Orthorhombic Hf2SiN4 from first principles

Hf2SiN4 was derived from Ge2SiN4 (Imma; itself made from Ge3N4 by substitution) by replacing Ge by Hf.

How was it computed?
We optimised the atoms and lattice with plane-wave PBEsol in VASP, keeping the symmetry. We then ran the hybrid PBE0@PBE (GPAW) on the result. For comparison we relaxed it with the machine-learned potential MACE-MPA-0.

Computing times, on virtual CPUs of a shared server
Method | k-points | One run
PBEsol (VASP) | 8×8×8 | not given
r2SCAN+rVV10 (VASP) | 8×8×8 | not given
PBE0@PBE (GPAW) | 4×4×4 | 23 min on 8 CPUs
MACE-MPA-0 | n/a | under 1 s on 1 CPU
One run is the wall time to compute the 14-atom cell from scratch, at fixed geometry with those k-points, plus any analysis of its bands, orbitals and charges, which differs between methods.

A machine-learned potential finds that this structure, once disturbed, distorts and gains at least 91 meV per atom.

What does the calculation predict?
Property | Method and value
Band gap (eV) | PBEsol gives 0.98, PBE0@PBE gives 2.87
Formation energy (eV/atom) | PBEsol gives −1.350, MACE-MPA-0 gives −1.240
Volume per atom (Å³) | PBEsol gives 11.43, MACE-MPA-0 gives 11.65
Bulk modulus (GPa) | MACE-MPA-0 gives 207
Harmonic-mean electron mass (m_e) | PBEsol gives 0.342

In PBEsol the gap is indirect; the valence edge is mainly N p; the conduction edge is mainly Hf d.

What is known of its stability?
At 0 K, MACE-MPA-0 finds no imaginary vibration at the zone centre.

Where are the atoms?
The crystal is orthorhombic (Imma). Its primitive cell in fractional coordinates:
a, b, c = 6.114, 6.114, 6.114 Å; α, β, γ = 122.66°, 118.47°, 89.06°
N 0.2901 0.2476 0.0425
N 0.7295 0.7347 0.5053
N 0.7295 0.2242 0.9947
N 0.2949 0.7524 0.5425
N 0.2705 0.7758 0.0053
N 0.7051 0.2476 0.4575
N 0.7099 0.7524 0.9575
N 0.2705 0.2653 0.4947
Si 0.5 0.5 0.5
Si 0.5 0 0
Hf 0 0 0
Hf 0.5 0 0.5
Hf 0.8786 0.6286 0.25
Hf 0.1214 0.3714 0.75